Crystal record: Mg4Al3InP4O20 (P1)

This crystal was built from MgAlPO5 (P21/c) by replacing 25% of the Al by In in an ordered pattern. The last PBEsol run on this cell left a force of 0.17 eV/Å, so it isn't at rest in the electronic state that this run found.

PBEsol: plane-wave DFT, gave the structure

Computing times, on virtual CPUs of a shared Intel Xeon (Granite Rapids) server
Method | k-points | One run
PBEsol | 3×2×4 | 5.1 min on 1 CPU
One run is the wall time to compute the 32-atom cell from scratch, at fixed geometry with those k-points, plus any analysis of its bands, orbitals and charges, which differs between methods.

The formation energy's elemental references include orthorhombic P.

The crystal is triclinic (P1). Its primitive cell in extended XYZ format, in Å:
32
Lattice="-0.047 -1.0568 7.0707 10.5392 0.0252 -0.0653 0.0134 5.5289 0.0006" pbc="T T T"
O 5.801 3.742 0.656
O 0.383 3.521 6.433
O 4.759 0.827 6.216
O 10.026 1.01 0.729
O 3.332 4.268 6.402
O 8.474 3.009 0.522
O 7.242 0.281 0.557
O 1.842 1.454 6.598
O 10.467 3.238 1.932
O 5.453 4.242 5.032
O 10.341 1.488 5.018
O 5.144 0.322 1.925
O 2.238 0.802 1.841
O 7.553 0.621 5.098
O 8.215 3.396 5.12
O 3.286 3.775 1.843
O 1.872 2.854 4.542
O 7.105 4.465 2.703
O 8.634 1.715 2.721
O 3.433 0.025 4.231
Mg 1.468 0.594 0.061
Mg 6.709 1.094 6.882
Mg 8.975 3.866 6.967
Mg 3.852 3.437 -0.014
In 1.801 2.63 2.534
Al 7.112 4.582 4.464
Al 8.662 1.826 4.483
Al 3.531 -0.157 2.477
P 0.959 2.317 5.65
P 6.329 4.95 1.461
P 9.399 2.213 1.477
P 4.232 -0.425 5.471

Method | Band gap (eV) | Formation energy (eV/atom) | Volume per atom (Å³)
PBEsol | 4.22 | −2.625 | 12.88

In PBEsol the gap is nearly direct; the valence edge is mainly O p; the conduction edge is mainly In s, O s and Mg s.

At 0 K, PBEsol finds no imaginary vibration at the zone centre.